Computed properties of CsLaSe2 (P-3m1)

This crystal was modelled from CsYSe2 (P-3m1) by replacing Y by La.

How was it computed?
We optimised the atoms and lattice with plane-wave r2SCAN in VASP, keeping the symmetry. We then ran the hybrid HSE06 (VASP) on the result. For comparison we relaxed it with PBEsol (VASP).

Computing times, on virtual CPUs of a shared Intel Xeon server
Method | k-points | One run
r2SCAN (VASP) | 7×7×3 | not given
PBEsol (VASP) | 7×7×3 | not given
MS0 (VASP) | 7×7×3 | not given
SCAN (GPAW) | 7×7×3 | 14 min on 2 CPUs
HSE06 (VASP) | 4×4×2 | not given
RS-DDH (VASP) | 4×4×2 | not given
One run is the wall time to compute the 4-atom cell from scratch, at fixed geometry with those k-points, plus any analysis of its bands, orbitals and charges, which differs between methods. One run of RS-DDH (VASP) leaves out the run for its permittivity.

For the thermal conductivity, force constants were fitted to randomly displaced supercells, with k-meshes of their own, for the phonons' Boltzmann equation with three-phonon, four-phonon and isotope scattering. The crystal is perfect, ordered and at its 0 K volume, and conduction and scattering by electrons are left out. With r2SCAN or PBEsol, half of about 90 measured crystals came within a fifth and nine in ten within a factor of 2, not counting the softest and most anharmonic, for which no value is given. Heat that tunnels between modes is added, by Wigner's formula. Where no program gave Born charges under r2SCAN, PBEsol's were used, which in eleven tests changed a value by up to 4%. A learned potential lacks long-range dipole forces, and is typically 10 to 25% from DFT.

Where are the atoms?
The crystal is trigonal (P-3m1). Its primitive cell in extended XYZ format, in Å:
4
Lattice="4.4522 0 0 -2.2261 3.8557 0 0 0 8.5777" pbc="T T T"
Se 0 2.57 2.657
Se 2.226 1.285 5.92
La 0 0 4.289
Cs 0 0 0

What does the calculation predict?
Band gap (eV): r2SCAN gives 2.68, HSE06 gives 3.08, PBEsol gives 2.17
Formation energy (eV/atom): r2SCAN gives −2.059, PBEsol gives −1.749
Volume per atom (Å³): r2SCAN gives 36.81, PBEsol gives 35.29
Mean lattice thermal conductivity at 300 K (W/(m K)): r2SCAN gives 1.83, PBEsol gives 1.61

In r2SCAN the gap is indirect; the valence edge is mainly Se p; the conduction edge is mainly La d.

What is known of its stability?
At 0 K, r2SCAN finds no imaginary vibration at the zone centre.